Relaxed structures: Sc3TlC

In Sc3TlC, every Sc atom was replaced by Ti, Y or Er. Each began in the structure of Sc3TlC, and the atoms and the lattice relaxed within its symmetry.

Sc3TlC (Pm-3m), relaxed in WC (Quantum ESPRESSO):
{"group": "Pm-3m", "cell": {"a": 4.504}, "sites": [["C", "1b", 0.5, 0.5, 0.5], ["Sc", "3c", 0, 0.5, 0.5], ["Tl", "1a", 0, 0, 0]]}

Sc3TlC (Pm-3m), relaxed in SCAN (GPAW):
{"group": "Pm-3m", "cell": {"a": 4.52}, "sites": [["C", "1b", 0.5, 0.5, 0.5], ["Sc", "3c", 0, 0.5, 0.5], ["Tl", "1a", 0, 0, 0]]}

Sc3TlC (Pm-3m), relaxed in LDA (SIESTA):
{"group": "Pm-3m", "cell": {"a": 4.461}, "sites": [["C", "1b", 0.5, 0.5, 0.5], ["Sc", "3c", 0, 0.5, 0.5], ["Tl", "1a", 0, 0, 0]]}

Y3TlC (Pm-3m), relaxed in WC (Quantum ESPRESSO):
{"group": "Pm-3m", "cell": {"a": 4.868}, "sites": [["C", "1b", 0.5, 0.5, 0.5], ["Tl", "1a", 0, 0, 0], ["Y", "3c", 0, 0.5, 0.5]]}

Y3TlC (Pm-3m), relaxed in SCAN (GPAW):
{"group": "Pm-3m", "cell": {"a": 4.889}, "sites": [["C", "1b", 0.5, 0.5, 0.5], ["Tl", "1a", 0, 0, 0], ["Y", "3c", 0, 0.5, 0.5]]}

Y3TlC (Pm-3m), relaxed in LDA (SIESTA):
{"group": "Pm-3m", "cell": {"a": 4.824}, "sites": [["C", "1b", 0.5, 0.5, 0.5], ["Tl", "1a", 0, 0, 0], ["Y", "3c", 0, 0.5, 0.5]]}

Er3TlC (Pm-3m), held on the lattice of Sc3TlC, spin-polarized, relaxed in PBEsol (VASP):
{"group": "Pm-3m", "cell": {"a": 4.503}, "sites": [["C", "1b", 0.5, 0.5, 0.5], ["Er", "3c", 0, 0.5, 0.5], ["Tl", "1a", 0, 0, 0]]}
